Relaxed structures: CaWO4

In CaWO4, one Ca atom in 8 was replaced by V, Mn or Cd. All runs used one cell of 48 atoms, in which the atoms and the lattice relaxed.

V substituting for Ca in CaWO4 (I41/a), 1 in 8, spin-polarized, relaxed in HSE06:
48
Lattice="-5.2342 5.2438 -0.062 -5.2257 -5.2348 -0.0289 0.1001 -5.2747 11.4276" pbc="T T T"
W -7.799 2.63 -0.07
O -3.842 -3.433 0.932
O -6.56 -1.822 0.929
O -3.806 1.811 0.898
O -6.554 3.442 0.922
O -6.516 -4.449 1.835
O -9.092 -0.783 1.83
O -3.847 -0.808 1.825
O -6.541 0.804 1.824
Ca -5.203 -2.632 2.784
W -7.817 0.01 2.779
W -2.579 -0.012 2.793
Ca -5.196 2.629 2.769
O -3.369 -3.972 3.816
O -7.047 -1.252 3.772
O -1.816 -1.257 3.812
O -3.37 1.259 3.756
O -5.99 -3.966 4.747
O -4.444 -1.277 4.686
O -5.986 1.259 4.676
O -4.461 -6.486 4.784
Ca -7.825 -2.595 5.621
W -5.212 -0.007 5.648
Ca -2.582 -2.623 5.699
W -5.24 -5.219 5.751
O -6.471 -0.81 6.614
O -3.88 0.776 6.574
O -6.557 -5.987 6.704
O -3.978 -4.397 6.712
O -3.958 -7.057 7.547
O -6.502 -3.451 7.606
O -1.172 -3.452 7.555
O -3.932 -1.765 7.574
V -7.942 -5.154 8.104
W -5.129 -7.95 8.545
W -5.158 -2.678 8.521
Ca -2.535 -5.281 8.571
O -9.459 -4.035 9.294
O -4.317 -3.913 9.482
O -5.92 -1.429 9.511
O -5.887 -6.744 9.587
O -8.496 -6.655 10.387
O -3.28 -6.666 10.406
O -1.635 -3.952 10.39
O -6.896 -3.902 10.42
W -7.671 -7.902 11.324
Ca -10.27 -5.288 11.3
Ca -5.125 -5.288 11.359

V substituting for Ca in CaWO4 (I41/a), 1 in 8, spin-polarized, relaxed in PBEsol:
48
Lattice="-5.2006 5.243 -0.0712 -5.136 -5.1784 -0.081 0.1955 -5.2003 11.2172" pbc="T T T"
O -3.717 1.866 0.808
O -3.748 -3.398 0.903
O -6.447 -1.722 0.876
O -1.261 -1.723 0.985
O -6.365 -4.346 1.725
O -3.773 -0.774 1.742
O -8.954 -0.722 1.734
O -6.422 0.893 1.745
Ca -5.107 -2.572 2.699
W -2.509 0.012 2.742
W -7.692 0.078 2.71
Ca -5.102 2.662 2.704
O -6.891 -1.188 3.702
O -3.335 1.293 3.688
O -3.321 -3.913 3.758
O -1.719 -1.23 3.771
O -4.323 -1.254 4.542
O -5.928 1.309 4.541
O -4.318 -6.431 4.644
O -5.913 -3.888 4.602
Ca -7.712 -2.541 5.49
W -5.142 0.015 5.496
W -5.139 -5.156 5.596
Ca -2.522 -2.58 5.588
O -6.385 -0.816 6.488
O -3.799 0.779 6.452
O -6.47 -5.912 6.564
O -3.914 -4.302 6.604
O -3.885 -6.975 7.369
O -1.121 -3.436 7.384
O -3.87 -1.685 7.41
O -6.457 -3.449 7.477
V -7.842 -5.106 7.877
W -5.025 -7.892 8.396
Ca -2.446 -5.219 8.379
W -5.088 -2.641 8.361
O -9.213 -3.981 9.042
O -4.132 -3.82 9.314
O -5.779 -6.633 9.428
O -5.826 -1.361 9.363
O -8.277 -6.438 10.051
O -1.422 -3.855 10.105
O -3.185 -6.569 10.16
O -6.667 -3.786 10.175
W -7.402 -7.702 10.96
Ca -10.018 -5.148 11.028
Ca -4.932 -5.156 11.128
W -7.487 -2.512 11.102

V substituting for Ca in CaWO4 (I41/a), 1 in 8, spin-polarized, relaxed in r2SCAN:
48
Lattice="-5.2085 5.2165 -0.048 -5.2092 -5.2167 -0.0283 0.08 -5.2375 11.3359" pbc="T T T"
O -3.835 -3.434 0.937
O -6.536 -1.797 0.932
O -3.794 1.794 0.9
O -1.322 -1.777 0.975
O -6.492 -4.417 1.809
O -9.063 -0.8 1.814
O -3.844 -0.817 1.804
O -6.511 0.816 1.809
Ca -5.187 -2.621 2.775
W -7.787 0.005 2.766
W -2.571 -0.011 2.772
Ca -5.174 2.614 2.764
O -3.37 1.259 3.744
O -3.376 -3.952 3.799
O -7.001 -1.256 3.762
O -1.793 -1.258 3.791
O -5.972 1.253 4.649
O -4.431 -6.468 4.735
O -5.984 -3.95 4.703
O -4.407 -1.28 4.655
Ca -7.798 -2.596 5.593
W -5.188 -0.012 5.628
W -5.221 -5.204 5.712
Ca -2.577 -2.608 5.658
O -6.447 -0.84 6.596
O -3.848 0.774 6.556
O -6.548 -5.975 6.664
O -3.966 -4.355 6.679
O -3.968 -7.003 7.473
O -1.173 -3.451 7.479
O -3.915 -1.734 7.524
O -6.5 -3.462 7.553
V -7.904 -5.149 8.079
W -5.136 -7.899 8.487
Ca -2.543 -5.248 8.497
W -5.158 -2.656 8.46
O -9.421 -4.009 9.252
O -4.3 -3.88 9.435
O -5.936 -6.669 9.493
O -5.939 -1.41 9.456
O -8.503 -6.595 10.289
O -3.33 -6.63 10.3
O -6.884 -3.89 10.326
O -1.625 -3.91 10.287
W -7.667 -7.847 11.227
Ca -10.258 -5.253 11.224
Ca -5.126 -5.249 11.273
W -7.693 -2.628 11.269

V substituting for Ca in CaWO4 (I41/a), 1 in 8, spin-polarized, relaxed in r2SCAN+rVV10:
48
Lattice="-5.178 5.1842 -0.039 -5.1875 -5.1932 -0.0244 0.0618 -5.204 11.2414" pbc="T T T"
O -3.819 -3.43 0.939
O -6.511 -1.777 0.934
O -3.778 1.769 0.906
O -1.327 -1.756 0.967
O -6.466 -4.384 1.788
O -9.023 -0.816 1.798
O -3.835 -0.825 1.786
O -6.48 0.819 1.794
W -7.75 -0.002 2.748
W -2.562 -0.012 2.747
Ca -5.166 -2.609 2.762
Ca -5.149 2.595 2.751
O -6.958 -1.258 3.744
O -3.363 1.25 3.726
O -3.375 -3.934 3.776
O -1.776 -1.254 3.765
O -4.376 -1.277 4.623
O -5.95 1.242 4.617
O -4.402 -6.44 4.687
O -5.967 -3.934 4.66
Ca -7.763 -2.594 5.561
Ca -2.569 -2.595 5.614
W -5.162 -0.016 5.602
W -5.198 -5.183 5.669
O -3.822 0.771 6.528
O -6.524 -5.96 6.617
O -3.949 -4.324 6.635
O -6.416 -0.858 6.565
O -3.966 -6.955 7.405
O -1.168 -3.446 7.406
O -6.473 -3.462 7.492
O -3.897 -1.719 7.471
V -7.852 -5.14 8.049
W -5.133 -7.846 8.427
Ca -2.545 -5.217 8.425
W -5.144 -2.638 8.401
O -9.381 -3.979 9.207
O -5.965 -6.6 9.396
O -4.28 -3.855 9.379
O -5.944 -1.398 9.394
O -8.502 -6.554 10.201
O -3.365 -6.595 10.2
O -6.861 -3.875 10.232
O -1.62 -3.871 10.189
W -7.658 -7.801 11.14
Ca -10.234 -5.223 11.143
Ca -5.123 -5.219 11.183
W -7.678 -2.617 11.176

Mn substituting for Ca in CaWO4 (I41/a), 1 in 8, spin-polarized, relaxed in HSE06:
{"group": "I-4", "cell": {"a": 7.414, "c": 22.631}, "sites": [["Ca", "2a", 0, 0, 0], ["Ca", "2b", 0, 0, 0.5], ["Ca", "2c", 0, 0.5, 0.25], ["Ca", "8g", 0.249, 0.7501, 0.6259], ["Mn", "2d", 0, 0.5, 0.75], ["O", "8g", 0.0391, 0.1955, 0.2934], ["O", "8g", 0.041, 0.1997, 0.7922], ["O", "8g", 0.0479, 0.6965, 0.5427], ["O", "8g", 0.0481, 0.6949, 0.0427], ["O", "8g", 0.0505, 0.3024, 0.671], ["O", "8g", 0.0519, 0.2911, 0.1694], ["O", "8g", 0.0551, 0.7937, 0.9165], ["O", "8g", 0.0594, 0.7975, 0.4154], ["W", "4e", 0, 0, 0.2497], ["W", "4f", 0, 0.5, 0.5002], ["W", "8g", 0.2466, 0.7477, 0.8718]]}

Mn substituting for Ca in CaWO4 (I41/a), 1 in 8, spin-polarized, relaxed in PBEsol:
{"group": "I-4", "cell": {"a": 7.354, "c": 22.315}, "sites": [["Ca", "2a", 0, 0, 0], ["Ca", "2b", 0, 0, 0.5], ["Ca", "2c", 0, 0.5, 0.25], ["Ca", "8g", 0.2486, 0.7503, 0.6259], ["Mn", "2d", 0, 0.5, 0.75], ["O", "8g", 0.0341, 0.1983, 0.2945], ["O", "8g", 0.0371, 0.2051, 0.7931], ["O", "8g", 0.0455, 0.3022, 0.6723], ["O", "8g", 0.0467, 0.7002, 0.5435], ["O", "8g", 0.047, 0.6982, 0.0436], ["O", "8g", 0.0472, 0.2868, 0.1709], ["O", "8g", 0.0525, 0.7911, 0.9173], ["O", "8g", 0.0574, 0.7953, 0.4158], ["W", "4e", 0, 0, 0.2492], ["W", "4f", 0, 0.5, 0.5003], ["W", "8g", 0.2458, 0.7472, 0.8709]]}

Mn substituting for Ca in CaWO4 (I41/a), 1 in 8, spin-polarized, relaxed in r2SCAN:
{"group": "I-4", "cell": {"a": 7.382, "c": 22.504}, "sites": [["Ca", "2a", 0, 0, 0], ["Ca", "2b", 0, 0, 0.5], ["Ca", "2c", 0, 0.5, 0.25], ["Ca", "8g", 0.2489, 0.75, 0.6259], ["Mn", "2d", 0, 0.5, 0.75], ["O", "8g", 0.0371, 0.1972, 0.294], ["O", "8g", 0.0396, 0.2031, 0.7923], ["O", "8g", 0.0465, 0.6986, 0.5431], ["O", "8g", 0.0468, 0.6972, 0.0432], ["O", "8g", 0.0481, 0.3019, 0.6712], ["O", "8g", 0.0496, 0.2887, 0.17], ["O", "8g", 0.0531, 0.7924, 0.917], ["O", "8g", 0.0573, 0.7959, 0.4158], ["W", "4e", 0, 0, 0.2495], ["W", "4f", 0, 0.5, 0.5001], ["W", "8g", 0.2465, 0.7475, 0.8718]]}

Mn substituting for Ca in CaWO4 (I41/a), 1 in 8, spin-polarized, relaxed in r2SCAN+rVV10:
{"group": "I-4", "cell": {"a": 7.346, "c": 22.358}, "sites": [["Ca", "2a", 0, 0, 0], ["Ca", "2b", 0, 0, 0.5], ["Ca", "2c", 0, 0.5, 0.25], ["Ca", "8g", 0.2489, 0.7502, 0.6258], ["Mn", "2d", 0, 0.5, 0.75], ["O", "8g", 0.0355, 0.1983, 0.2943], ["O", "8g", 0.0383, 0.2048, 0.7925], ["O", "8g", 0.0455, 0.6999, 0.5433], ["O", "8g", 0.0459, 0.6983, 0.0435], ["O", "8g", 0.0466, 0.3009, 0.6714], ["O", "8g", 0.0482, 0.2872, 0.1704], ["O", "8g", 0.052, 0.7913, 0.9173], ["O", "8g", 0.0562, 0.7946, 0.4161], ["W", "4e", 0, 0, 0.2494], ["W", "4f", 0, 0.5, 0.5002], ["W", "8g", 0.2465, 0.7475, 0.8717]]}

Cd substituting for Ca in CaWO4 (I41/a), 1 in 8, relaxed in HSE06:
{"group": "I-4", "cell": {"a": 7.433, "c": 22.743}, "sites": [["Ca", "2a", 0, 0, 0], ["Ca", "2b", 0, 0, 0.5], ["Ca", "2c", 0, 0.5, 0.25], ["Ca", "8g", 0.2493, 0.7499, 0.6254], ["Cd", "2d", 0, 0.5, 0.75], ["O", "8g", 0.0429, 0.1953, 0.2929], ["O", "8g", 0.0438, 0.1966, 0.7927], ["O", "8g", 0.0461, 0.6956, 0.5426], ["O", "8g", 0.0463, 0.6953, 0.0427], ["O", "8g", 0.0531, 0.297, 0.6686], ["O", "8g", 0.0536, 0.2939, 0.1682], ["O", "8g", 0.0548, 0.795, 0.9172], ["O", "8g", 0.0564, 0.7957, 0.4169], ["W", "4e", 0, 0, 0.2499], ["W", "4f", 0, 0.5, 0], ["W", "8g", 0.2489, 0.7495, 0.8739]]}

Cd substituting for Ca in CaWO4 (I41/a), 1 in 8, relaxed in PBEsol:
{"group": "I-4", "cell": {"a": 7.378, "c": 22.447}, "sites": [["Ca", "2a", 0, 0, 0], ["Ca", "2b", 0, 0, 0.5], ["Ca", "2c", 0, 0.5, 0.25], ["Ca", "8g", 0.2493, 0.7501, 0.6253], ["Cd", "2d", 0, 0.5, 0.75], ["O", "8g", 0.04, 0.1986, 0.2938], ["O", "8g", 0.0407, 0.2001, 0.7937], ["O", "8g", 0.0442, 0.699, 0.5435], ["O", "8g", 0.0444, 0.6986, 0.0435], ["O", "8g", 0.0493, 0.2943, 0.6696], ["O", "8g", 0.0495, 0.2915, 0.1692], ["O", "8g", 0.0518, 0.7926, 0.918], ["O", "8g", 0.0534, 0.7933, 0.4177], ["W", "4e", 0, 0, 0.2498], ["W", "4f", 0, 0.5, 0.5], ["W", "8g", 0.2488, 0.7496, 0.8737]]}

Cd substituting for Ca in CaWO4 (I41/a), 1 in 8, relaxed in r2SCAN:
{"group": "I-4", "cell": {"a": 7.405, "c": 22.622}, "sites": [["Ca", "2a", 0, 0, 0], ["Ca", "2b", 0, 0, 0.5], ["Ca", "2c", 0, 0.5, 0.25], ["Ca", "8g", 0.2494, 0.7501, 0.6253], ["Cd", "2d", 0, 0.5, 0.75], ["O", "8g", 0.0412, 0.1974, 0.2933], ["O", "8g", 0.0419, 0.1988, 0.7931], ["O", "8g", 0.0451, 0.6977, 0.543], ["O", "8g", 0.0453, 0.6973, 0.043], ["O", "8g", 0.0507, 0.2956, 0.6691], ["O", "8g", 0.0511, 0.2925, 0.1687], ["O", "8g", 0.053, 0.7935, 0.9176], ["O", "8g", 0.0546, 0.7943, 0.4172], ["W", "4e", 0, 0, 0.2499], ["W", "4f", 0, 0.5, 0.5], ["W", "8g", 0.2488, 0.7495, 0.8738]]}

Cd substituting for Ca in CaWO4 (I41/a), 1 in 8, relaxed in r2SCAN+rVV10:
{"group": "I-4", "cell": {"a": 7.368, "c": 22.465}, "sites": [["Ca", "2a", 0, 0, 0], ["Ca", "2b", 0, 0, 0.5], ["Ca", "2c", 0, 0.5, 0.25], ["Ca", "8g", 0.2493, 0.75, 0.6253], ["Cd", "2d", 0, 0.5, 0.75], ["O", "8g", 0.0402, 0.1984, 0.2936], ["O", "8g", 0.041, 0.2004, 0.7934], ["O", "8g", 0.0436, 0.6989, 0.5433], ["O", "8g", 0.0438, 0.6986, 0.0434], ["O", "8g", 0.0496, 0.2944, 0.6692], ["O", "8g", 0.05, 0.2911, 0.169], ["O", "8g", 0.0515, 0.7925, 0.918], ["O", "8g", 0.0531, 0.793, 0.4177], ["W", "4e", 0, 0, 0.2498], ["W", "4f", 0, 0.5, 0], ["W", "8g", 0.2488, 0.7496, 0.8739]]}
